Crystal record: Ni2InAl3 (Fmm2)

Ni2InAl3 was modelled from Cu2InAl3 (Fmm2; itself made from Al2Cu by substitution) by replacing Cu by Ni.

Structure relaxed by PBEsol in the program Quantum ESPRESSO. Relaxed separately: the machine-learned potential MACE-MPA-0.

Computing times, on virtual CPUs of a shared server
Method | k-points | One run
PBEsol (Quantum ESPRESSO) | 10×10×10 | 2.8 min on 8 CPUs
MACE-MPA-0 | n/a | under 1 s on 1 CPU
One run is the wall time to compute the 6-atom cell from scratch, at fixed geometry with those k-points, plus any analysis of its bands, orbitals and charges, which differs between methods.

The density of states is a broadened average over interpolated bands, and can be 20% or more from the value at the Fermi level itself. The properties listed below are for a state with no moment on Ni.

The crystal is orthorhombic (Fmm2). Its primitive cell in extended XYZ format, in Å:
6
Lattice="0 4.2934 4.1488 2.4892 0 4.1488 2.4892 4.2934 0" pbc="T T T"
Al 2.489 7.076 4.128
Al 2.489 1.511 4.128
Al 2.489 4.293 5.628
Ni 1.245 2.147 2.018
Ni 3.734 6.44 6.167
In 2.489 4.293 2.824

Method | Formation energy (eV/atom) | Volume per atom (Å³) | Bulk modulus (GPa) | Density of states at E_F (states/eV per atom)
PBEsol | −0.335 | 14.78 | n/a | 0.44
MACE-MPA-0 | −0.347 | 15.09 | 96 | n/a

It has no band gap in PBEsol. Local-orbital vdW-DF in the program SIESTA disagrees on the volume per atom, giving 16.43 Å³.

At 0 K, MACE-MPA-0 finds no imaginary vibration in a supercell of 48 atoms.